Computed properties of Sc4PtNi2Al (R-3m)

This crystal was modelled from Sc4PtCu2Ga (R-3m) by replacing Cu by Ni, then replacing Ga by Al.

The geometry is from r2SCAN (500 eV cutoff) under symmetry constraints. Values from PBEsol and the machine-learned potential MACE-MPA-0 follow a separate relaxation.

Computing times, on virtual CPUs of a shared AMD EPYC server
Method | k-points | One run
r2SCAN | 9×9×9 | 98 s on 1 CPU
PBEsol | 9×9×9 | 56 s on 1 CPU
r2SCAN+rVV10 | 9×9×9 | 48 s on 1 CPU
MACE-MPA-0 | n/a | under 1 s on 1 CPU
PBEsol+DMFT (w2dynamics) | 8×8×8 | not given
One run is the wall time to compute the 8-atom cell from scratch, at fixed geometry with those k-points, plus any analysis of its bands, orbitals and charges, which differs between methods. DMFT's k-points and times are for primitive cells, which can have fewer atoms, and one run covers its bands and all the iterations of its loop.

The properties listed below are for a state with no moment on Ni. The density of states is a broadened average over interpolated bands, and can be 20% or more from the value at the Fermi level itself.

Property | r2SCAN | PBEsol | MACE-MPA-0
Formation energy (eV/atom) | −0.701 | −0.665 | −0.671
Volume per atom (Å³) | 17.21 | 16.81 | 17.42
Bulk modulus (GPa) | 111 | 113 | 98
Density of states at E_F (states/eV per atom) | 0.61 | 0.70 | n/a
Shear modulus (GPa) | 41 | 39 | 40
Debye temperature from elasticity (K) | 331 | 323 | 328
Highest phonon at Γ (cm⁻¹) | n/a | 326 | 283

It has no band gap in r2SCAN, and the states at the Fermi level are mainly Sc d and Ni d. Dynamical mean-field theory (PBEsol+DMFT in w2dynamics; U = 8.5 eV and J = 0.93 eV on Ni d) describes the paramagnet at 600 K. Such results depend on U and J. The paramagnet is a Fermi liquid. It has a mass enhancement of 1.2 and no large unscreened d moment.

At 0 K, PBEsol finds no imaginary vibration at the zone centre, though MACE-MPA-0 finds a vibration that is very soft or unstable.

The crystal is trigonal (R-3m). Its primitive cell in extended XYZ format, in Å:
8
Lattice="2.2862 3.9598 0 -2.2862 3.9598 0 0 -2.6399 7.6037" pbc="T T T"
Sc 0 0 2.758
Sc 0 5.28 4.846
Sc 0 2.64 0.907
Sc 0 2.64 6.696
Ni 0 0 5.442
Ni 0 5.28 2.162
Al 0 2.64 3.802
Pt 0 0 0